Relaxed structures: BeZn2STe2

In BeZn2STe2, every S atom was replaced by O or Se. Each began in the structure of BeZn2STe2, and the atoms and the lattice relaxed within its symmetry.

BeZn2STe2 (P63mc), relaxed in LDA (VASP):
{"group": "P6_3mc", "cell": {"a": 3.976, "c": 19.636}, "sites": [["Be", "2b", "1/3", "2/3", 0.6787], ["S", "2b", "1/3", "2/3", 0.7846], ["Te", "2b", "1/3", "2/3", 0.1361], ["Te", "2b", "1/3", "2/3", 0.4512], ["Zn", "2b", "1/3", "2/3", 0.0052], ["Zn", "2b", "1/3", "2/3", 0.3192]]}

BeZn2STe2 (P63mc), relaxed in r2SCAN+D3(BJ)-ATM (our DFT code):
{"group": "P6_3mc", "cell": {"a": 4.025, "c": 19.86}, "sites": [["Be", "2b", "1/3", "2/3", 0.679], ["S", "2b", "1/3", "2/3", 0.7844], ["Te", "2b", "1/3", "2/3", 0.1361], ["Te", "2b", "1/3", "2/3", 0.4512], ["Zn", "2b", "1/3", "2/3", 0.0051], ["Zn", "2b", "1/3", "2/3", 0.3192]]}

BeZn2STe2 (P63mc), relaxed in PBE0 (our DFT code):
{"group": "P6_3mc", "cell": {"a": 4.049, "c": 19.981}, "sites": [["Be", "2b", "1/3", "2/3", 0.679], ["S", "2b", "1/3", "2/3", 0.7839], ["Te", "2b", "1/3", "2/3", 0.1367], ["Te", "2b", "1/3", "2/3", 0.4513], ["Zn", "2b", "1/3", "2/3", 0.0052], ["Zn", "2b", "1/3", "2/3", 0.3189]]}

BeZn2OTe2 (P63mc), unstable to distortion according to a learned potential, relaxed in PBEsol (our DFT code):
{"group": "P6_3mc", "cell": {"a": 3.913, "c": 18.495}, "sites": [["Be", "2b", "1/3", "2/3", 0.6996], ["O", "2b", "1/3", "2/3", 0.7828], ["Te", "2b", "1/3", "2/3", 0.1443], ["Te", "2b", "1/3", "2/3", 0.4426], ["Zn", "2b", "1/3", "2/3", 0.0045], ["Zn", "2b", "1/3", "2/3", 0.3012]]}

BeZn2OTe2 (P63mc), unstable to distortion according to a learned potential, relaxed in LDA (VASP):
{"group": "P6_3mc", "cell": {"a": 3.876, "c": 18.331}, "sites": [["Be", "2b", "1/3", "2/3", 0.6995], ["O", "2b", "1/3", "2/3", 0.7831], ["Te", "2b", "1/3", "2/3", 0.1441], ["Te", "2b", "1/3", "2/3", 0.4425], ["Zn", "2b", "1/3", "2/3", 0.0044], ["Zn", "2b", "1/3", "2/3", 0.3014]]}

BeZn2OTe2 (P63mc), unstable to distortion according to a learned potential, relaxed in r2SCAN+D3(BJ)-ATM (our DFT code):
{"group": "P6_3mc", "cell": {"a": 3.954, "c": 18.339}, "sites": [["Be", "2b", "1/3", "2/3", 0.6999], ["O", "2b", "1/3", "2/3", 0.7831], ["Te", "2b", "1/3", "2/3", 0.1446], ["Te", "2b", "1/3", "2/3", 0.4431], ["Zn", "2b", "1/3", "2/3", 0.0029], ["Zn", "2b", "1/3", "2/3", 0.3014]]}

BeZn2OTe2 (P63mc), unstable to distortion according to a learned potential, relaxed in PBE0 (our DFT code):
{"group": "P6_3mc", "cell": {"a": 4.004, "c": 18.298}, "sites": [["Be", "2b", "1/3", "2/3", 0.7], ["O", "2b", "1/3", "2/3", 0.7828], ["Te", "2b", "1/3", "2/3", 0.1455], ["Te", "2b", "1/3", "2/3", 0.4436], ["Zn", "2b", "1/3", "2/3", 0.0016], ["Zn", "2b", "1/3", "2/3", 0.3014]]}

BeZn2OTe2 (P63mc), unstable to distortion according to a learned potential, relaxed in HSE06 (VASP):
{"group": "P6_3mc", "cell": {"a": 4.007, "c": 18.317}, "sites": [["Be", "2b", "1/3", "2/3", 0.6999], ["O", "2b", "1/3", "2/3", 0.7827], ["Te", "2b", "1/3", "2/3", 0.1456], ["Te", "2b", "1/3", "2/3", 0.4437], ["Zn", "2b", "1/3", "2/3", 0.0016], ["Zn", "2b", "1/3", "2/3", 0.3015]]}

BeZn2SeTe2 (P63mc), relaxed in PBEsol (our DFT code):
{"group": "P6_3mc", "cell": {"a": 4.07, "c": 20.135}, "sites": [["Be", "2b", "1/3", "2/3", 0.6737], ["Se", "2b", "1/3", "2/3", 0.7844], ["Te", "2b", "1/3", "2/3", 0.1343], ["Te", "2b", "1/3", "2/3", 0.4538], ["Zn", "2b", "1/3", "2/3", 0.0049], ["Zn", "2b", "1/3", "2/3", 0.3238]]}

BeZn2SeTe2 (P63mc), relaxed in LDA (VASP):
{"group": "P6_3mc", "cell": {"a": 4.034, "c": 19.968}, "sites": [["Be", "2b", "1/3", "2/3", 0.6737], ["Se", "2b", "1/3", "2/3", 0.7846], ["Te", "2b", "1/3", "2/3", 0.1341], ["Te", "2b", "1/3", "2/3", 0.4537], ["Zn", "2b", "1/3", "2/3", 0.0049], ["Zn", "2b", "1/3", "2/3", 0.324]]}

BeZn2SeTe2 (P63mc), relaxed in r2SCAN+D3(BJ)-ATM (our DFT code):
{"group": "P6_3mc", "cell": {"a": 4.082, "c": 20.203}, "sites": [["Be", "2b", "1/3", "2/3", 0.674], ["Se", "2b", "1/3", "2/3", 0.7845], ["Te", "2b", "1/3", "2/3", 0.1341], ["Te", "2b", "1/3", "2/3", 0.4537], ["Zn", "2b", "1/3", "2/3", 0.0048], ["Zn", "2b", "1/3", "2/3", 0.3239]]}

BeZn2SeTe2 (P63mc), relaxed in PBE0 (our DFT code):
{"group": "P6_3mc", "cell": {"a": 4.108, "c": 20.325}, "sites": [["Be", "2b", "1/3", "2/3", 0.6741], ["Se", "2b", "1/3", "2/3", 0.784], ["Te", "2b", "1/3", "2/3", 0.1347], ["Te", "2b", "1/3", "2/3", 0.4537], ["Zn", "2b", "1/3", "2/3", 0.0049], ["Zn", "2b", "1/3", "2/3", 0.3236]]}

BeZn2SeTe2 (P63mc), relaxed in HSE06 (VASP):
{"group": "P6_3mc", "cell": {"a": 4.111, "c": 20.334}, "sites": [["Be", "2b", "1/3", "2/3", 0.6741], ["Se", "2b", "1/3", "2/3", 0.7839], ["Te", "2b", "1/3", "2/3", 0.1348], ["Te", "2b", "1/3", "2/3", 0.4537], ["Zn", "2b", "1/3", "2/3", 0.005], ["Zn", "2b", "1/3", "2/3", 0.3235]]}

BeZn2SeTe2 (P63mc), held on the lattice of BeZn2STe2, relaxed in r2SCAN (our DFT code):
{"group": "P6_3mc", "cell": {"a": 4.045, "c": 19.935}, "sites": [["Be", "2b", "1/3", "2/3", 0.6738], ["Se", "2b", "1/3", "2/3", 0.7847], ["Te", "2b", "1/3", "2/3", 0.1343], ["Te", "2b", "1/3", "2/3", 0.4536], ["Zn", "2b", "1/3", "2/3", 0.0049], ["Zn", "2b", "1/3", "2/3", 0.3238]]}

BeZn2SeTe2 (P63mc), held on the lattice of BeZn2STe2, relaxed in PBEsol (our DFT code):
{"group": "P6_3mc", "cell": {"a": 4.01, "c": 19.796}, "sites": [["Be", "2b", "1/3", "2/3", 0.6734], ["Se", "2b", "1/3", "2/3", 0.7845], ["Te", "2b", "1/3", "2/3", 0.1346], ["Te", "2b", "1/3", "2/3", 0.4536], ["Zn", "2b", "1/3", "2/3", 0.0052], ["Zn", "2b", "1/3", "2/3", 0.3237]]}

BeZn2SeTe2 (P63mc), held on the lattice of BeZn2STe2, relaxed in LDA (VASP):
{"group": "P6_3mc", "cell": {"a": 3.975, "c": 19.635}, "sites": [["Be", "2b", "1/3", "2/3", 0.6734], ["Se", "2b", "1/3", "2/3", 0.7847], ["Te", "2b", "1/3", "2/3", 0.1344], ["Te", "2b", "1/3", "2/3", 0.4535], ["Zn", "2b", "1/3", "2/3", 0.0052], ["Zn", "2b", "1/3", "2/3", 0.3238]]}

BeZn2SeTe2 (P63mc), held on the lattice of BeZn2STe2, relaxed in r2SCAN+D3(BJ)-ATM (our DFT code):
{"group": "P6_3mc", "cell": {"a": 4.025, "c": 19.86}, "sites": [["Be", "2b", "1/3", "2/3", 0.6737], ["Se", "2b", "1/3", "2/3", 0.7846], ["Te", "2b", "1/3", "2/3", 0.1343], ["Te", "2b", "1/3", "2/3", 0.4535], ["Zn", "2b", "1/3", "2/3", 0.005], ["Zn", "2b", "1/3", "2/3", 0.3238]]}

BeZn2SeTe2 (P63mc), held on the lattice of BeZn2STe2, relaxed in PBE0 (our DFT code):
{"group": "P6_3mc", "cell": {"a": 4.05, "c": 19.981}, "sites": [["Be", "2b", "1/3", "2/3", 0.6737], ["Se", "2b", "1/3", "2/3", 0.7841], ["Te", "2b", "1/3", "2/3", 0.1349], ["Te", "2b", "1/3", "2/3", 0.4536], ["Zn", "2b", "1/3", "2/3", 0.0052], ["Zn", "2b", "1/3", "2/3", 0.3234]]}

BeZn2SeTe2 (P63mc), held on the lattice of BeZn2STe2, relaxed in HSE06 (VASP):
{"group": "P6_3mc", "cell": {"a": 4.052, "c": 19.991}, "sites": [["Be", "2b", "1/3", "2/3", 0.6737], ["Se", "2b", "1/3", "2/3", 0.784], ["Te", "2b", "1/3", "2/3", 0.135], ["Te", "2b", "1/3", "2/3", 0.4536], ["Zn", "2b", "1/3", "2/3", 0.0053], ["Zn", "2b", "1/3", "2/3", 0.3234]]}
